Relaxed structures: TaFe4Zn

Superlattices of TaFe4Zn and TaNi4Zn were built with (001) interfaces. Each has n planes of Fe and then n of Ni, and n was varied. Each stands free: its atoms and lattice relaxed, so the two kinds of layer share one in-plane lattice. The two pure crystals are given unstrained, in the same structure.

TaFe4Zn (F-43m), spin-polarized, relaxed in LDA:
{"group": "F-43m", "cell": {"a": 6.537}, "sites": [["Fe", "16e", 0.1242, 0.1242, 0.6242], ["Ta", "4a", 0, 0, 0], ["Zn", "4c", 0.25, 0.25, 0.25]]}

TaFe2Ni2Zn (Imm2), 1 + 1 superlattice, spin-polarized, relaxed in LDA (doubtful):
{"group": "Imm2", "cell": {"a": 4.469, "b": 4.596, "c": 6.712}, "sites": [["Fe", "4c", 0.2454, 0, 0.6251], ["Ni", "4d", 0, 0.2483, 0.3736], ["Ta", "2a", 0, 0, 0.9972], ["Zn", "2b", 0, 0.5, 0.7552]]}

TaFe2Ni2Zn (Imm2), 1 + 1 superlattice, spin-polarized, relaxed in r2SCAN (doubtful):
{"group": "Imm2", "cell": {"a": 4.677, "b": 4.806, "c": 6.736}, "sites": [["Fe", "4c", 0.2483, 0, 0.8759], ["Ni", "4d", 0, 0.2503, 0.624], ["Ta", "2b", 0, 0.5, 0.0018], ["Zn", "2a", 0, 0, 0.2485]]}

TaFe2Ni2Zn (P-4m2), 2 + 2 superlattice, spin-polarized, relaxed in LDA (doubtful):
{"group": "P-4m2", "cell": {"a": 4.601, "c": 6.518}, "sites": [["Fe", "4k", 0.2455, 0.5, 0.1161], ["Ni", "4j", 0, 0.2505, 0.3754], ["Ta", "1a", 0, 0, 0], ["Ta", "1c", 0.5, 0.5, 0.5], ["Zn", "2g", 0, 0.5, 0.7501]]}

TaFe2Ni2Zn (P-4m2), 2 + 2 superlattice, spin-polarized, relaxed in r2SCAN (doubtful):
{"group": "P-4m2", "cell": {"a": 4.73, "c": 6.721}, "sites": [["Fe", "4k", 0.2524, 0.5, 0.1253], ["Ni", "4j", 0, 0.2478, 0.3731], ["Ta", "1a", 0, 0, 0], ["Ta", "1c", 0.5, 0.5, 0.5], ["Zn", "2g", 0, 0.5, 0.7468]]}

TaNi4Zn (F-43m), relaxed in LDA:
{"group": "F-43m", "cell": {"a": 6.519}, "sites": [["Ni", "16e", 0.1247, 0.1247, 0.6247], ["Ta", "4a", 0, 0, 0], ["Zn", "4c", 0.25, 0.25, 0.25]]}

TaNi4Zn (F-43m), relaxed in r2SCAN:
{"group": "F-43m", "cell": {"a": 6.603}, "sites": [["Ni", "16e", 0.1248, 0.1248, 0.6248], ["Ta", "4a", 0, 0, 0], ["Zn", "4c", 0.25, 0.25, 0.25]]}
